Relaxed structures: AgIn2

In AgIn2, every Ag atom was replaced by Ni or Cu. Each began in the structure of AgIn2, and the atoms and the lattice relaxed within its symmetry.

AgIn2 (I4/mcm), relaxed in LDA (VASP):
{"group": "I4/mcm", "cell": {"a": 6.706, "c": 5.604}, "sites": [["Ag", "4a", 0, 0, 0.25], ["In", "8h", 0.155, 0.345, 0.5]]}

NiIn2 (I4/mcm), relaxed in PBEsol (our DFT code):
{"group": "I4/mcm", "cell": {"a": 6.336, "c": 5.405}, "sites": [["In", "8h", 0.1747, 0.3253, 0.5], ["Ni", "4a", 0, 0, 0.25]]}

NiIn2 (I4/mcm), relaxed in LDA (VASP):
{"group": "I4/mcm", "cell": {"a": 6.249, "c": 5.387}, "sites": [["In", "8h", 0.176, 0.324, 0.5], ["Ni", "4a", 0, 0, 0.25]]}

CuIn2 (I4/mcm), relaxed in PBEsol (our DFT code):
{"group": "I4/mcm", "cell": {"a": 6.625, "c": 5.223}, "sites": [["Cu", "4a", 0, 0, 0.25], ["In", "8h", 0.1621, 0.3379, 0]]}

CuIn2 (I4/mcm), relaxed in LDA (VASP):
{"group": "I4/mcm", "cell": {"a": 6.553, "c": 5.159}, "sites": [["Cu", "4a", 0, 0, 0.25], ["In", "8h", 0.1621, 0.3379, 0]]}

CuIn2 (I4/mcm), held on the lattice of AgIn2, relaxed in PBEsol (our DFT code):
{"group": "I4/mcm", "cell": {"a": 6.792, "c": 5.666}, "sites": [["Cu", "4a", 0, 0, 0.25], ["In", "8h", 0.1683, 0.3317, 0.5]]}

CuIn2 (I4/mcm), held on the lattice of AgIn2, relaxed in LDA (VASP):
{"group": "I4/mcm", "cell": {"a": 6.708, "c": 5.601}, "sites": [["Cu", "4a", 0, 0, 0.25], ["In", "8h", 0.1688, 0.3312, 0.5]]}
